Relaxed structures: AlP

In AlP, every P atom was replaced by As or Sb. Each began in the structure of AlP, and the atoms and the lattice relaxed within its symmetry.

AlAs (F-43m), held on the lattice of AlP, relaxed in r2SCAN (VASP):
{"group": "F-43m", "cell": {"a": 5.472}, "sites": [["Al", "4a", 0, 0, 0], ["As", "4d", 0.25, 0.25, 0.75]]}

AlAs (F-43m), held on the lattice of AlP, relaxed in MS2 (GPAW):
{"group": "F-43m", "cell": {"a": 5.475}, "sites": [["Al", "4a", 0, 0, 0], ["As", "4d", 0.25, 0.25, 0.75]]}
